Relaxed structures: NbMo5

One point defect at a time was put into NbMo5: Mo-on-Nb antisite; Mo vacancy (site 3 of 3). The perfect cell has 36 atoms. Its lattice was held, and the atoms relaxed.

NbMo5 (C2/m), relaxed in r2SCAN:
{"group": "C2/m", "cell": {"a": 9.511, "b": 4.487, "c": 5.5, "beta": 125.26}, "sites": [["Mo", "2c", 0, 0, 0.5], ["Mo", "4i", 0.1648, 0.5, 0.8329], ["Mo", "4i", 0.1685, 0.5, 0.3362], ["Nb", "2a", 0, 0, 0]]}

NbMo5 (C2/m), relaxed in PBEsol:
{"group": "C2/m", "cell": {"a": 9.444, "b": 4.454, "c": 5.466, "beta": 125.28}, "sites": [["Mo", "2c", 0, 0, 0.5], ["Mo", "4i", 0.1651, 0.5, 0.8328], ["Mo", "4i", 0.1682, 0.5, 0.3358], ["Nb", "2a", 0, 0, 0]]}

A neutral Mo-on-Nb antisite in NbMo5 (C2/m), 36-atom cell, relaxed in r2SCAN:
{"group": "C2/m", "cell": {"a": 9.522, "b": 13.462, "c": 9.511, "beta": 109.39}, "sites": [["Mo", "2a", 0, 0, 0], ["Mo", "4i", 0.0828, 0, 0.7502], ["Mo", "4i", 0.0834, 0.5, 0.2482], ["Mo", "4i", 0.1681, 0, 0.4991], ["Mo", "4i", 0.1688, 0.5, 0.9996], ["Mo", "4i", 0.2484, 0, 0.2485], ["Mo", "8j", 0.0834, 0.1661, 0.2476], ["Mo", "8j", 0.084, 0.3331, 0.7491], ["Mo", "8j", 0.167, 0.1652, 0.9999], ["Mo", "8j", 0.1683, 0.3333, 0.5], ["Mo", "8j", 0.2498, 0.1666, 0.7505], ["Nb", "2d", 0, 0.5, 0.5], ["Nb", "4g", 0, 0.333, 0], ["Nb", "4h", 0, 0.1663, 0.5]]}

A neutral Mo-on-Nb antisite in NbMo5 (C2/m), 36-atom cell, relaxed in PBEsol:
{"group": "C2/m", "cell": {"a": 9.458, "b": 13.362, "c": 9.444, "beta": 109.33}, "sites": [["Mo", "2a", 0, 0, 0], ["Mo", "4i", 0.083, 0, 0.7505], ["Mo", "4i", 0.0835, 0.5, 0.2486], ["Mo", "4i", 0.1679, 0, 0.4992], ["Mo", "4i", 0.1686, 0.5, 0.9997], ["Mo", "4i", 0.2486, 0, 0.2487], ["Mo", "8j", 0.0835, 0.1661, 0.248], ["Mo", "8j", 0.0841, 0.3331, 0.7494], ["Mo", "8j", 0.1669, 0.1653, 0], ["Mo", "8j", 0.168, 0.3333, 0.5], ["Mo", "8j", 0.2499, 0.1666, 0.7504], ["Nb", "2d", 0, 0.5, 0.5], ["Nb", "4g", 0, 0.333, 0], ["Nb", "4h", 0, 0.1663, 0.5]]}

A neutral Mo vacancy (site 3 of 3) in NbMo5 (C2/m), 36-atom cell, relaxed in r2SCAN:
35
Lattice="4.7612 6.731 -0.0079 -4.7612 6.731 0.0079 3.1723 0 8.9662" pbc="T T T"
Mo -3.147 4.488 0.024
Nb -0.005 4.494 0.005
Mo 1.622 6.731 -0.003
Mo -3.147 8.974 0.024
Nb -0.005 8.968 0.005
Nb -4.704 6.731 0.078
Mo -0.024 2.252 2.223
Mo -1.591 4.499 2.235
Mo -0.032 6.731 2.229
Mo -1.591 8.963 2.235
Mo -0.024 11.21 2.223
Mo 1.591 4.475 2.254
Mo 3.17 6.731 2.252
Mo 1.591 8.987 2.254
Nb 1.581 2.218 4.454
Mo -0.024 4.489 4.478
Mo 3.19 4.484 4.48
Mo -1.566 6.731 4.494
Nb 1.583 6.731 4.487
Mo 4.731 6.731 4.461
Mo -0.024 8.973 4.478
Mo 3.19 8.978 4.48
Nb 1.581 11.244 4.454
Mo 3.176 2.234 6.743
Mo 1.578 4.473 6.695
Mo 4.761 4.48 6.727
Mo -0.009 6.731 6.739
Mo 3.182 6.731 6.736
Mo 6.341 6.731 6.696
Mo 1.578 8.989 6.695
Mo 4.761 8.982 6.727
Mo 3.176 11.228 6.743
Mo 6.345 4.502 8.959
Mo 1.567 6.731 8.968
Mo 6.345 8.96 8.959

A neutral Mo vacancy (site 3 of 3) in NbMo5 (C2/m), 36-atom cell, relaxed in PBEsol:
35
Lattice="4.7288 6.6809 -0.0106 -4.7288 6.6809 0.0106 3.1454 0 8.9043" pbc="T T T"
Mo -3.13 4.456 0.024
Nb -0.005 4.461 0.004
Mo -1.593 6.681 0.01
Mo 1.607 6.681 -0.002
Mo -3.13 8.906 0.024
Nb -0.005 8.901 0.004
Nb -4.677 6.681 0.078
Mo -0.023 2.235 2.212
Mo 1.579 4.441 2.235
Mo -1.581 4.464 2.221
Mo -0.032 6.681 2.218
Mo 3.147 6.681 2.233
Mo -1.581 8.897 2.221
Mo 1.579 8.92 2.235
Mo -0.023 11.127 2.212
Nb 1.569 2.202 4.424
Mo -0.024 4.455 4.449
Mo 3.164 4.452 4.448
Mo 4.701 6.681 4.425
Mo -0.024 8.906 4.449
Mo 3.164 8.91 4.448
Nb 1.569 11.16 4.424
Mo -1.562 6.681 4.461
Nb 1.569 6.681 4.454
Mo 3.15 2.218 6.692
Mo 1.563 4.442 6.654
Mo 4.725 4.448 6.677
Mo -0.013 6.681 6.693
Mo 3.156 6.681 6.686
Mo 6.297 6.681 6.651
Mo 1.563 8.92 6.654
Mo 4.725 8.914 6.677
Mo 3.15 11.143 6.692
Mo 6.298 4.468 8.895
Mo 6.298 8.894 8.895
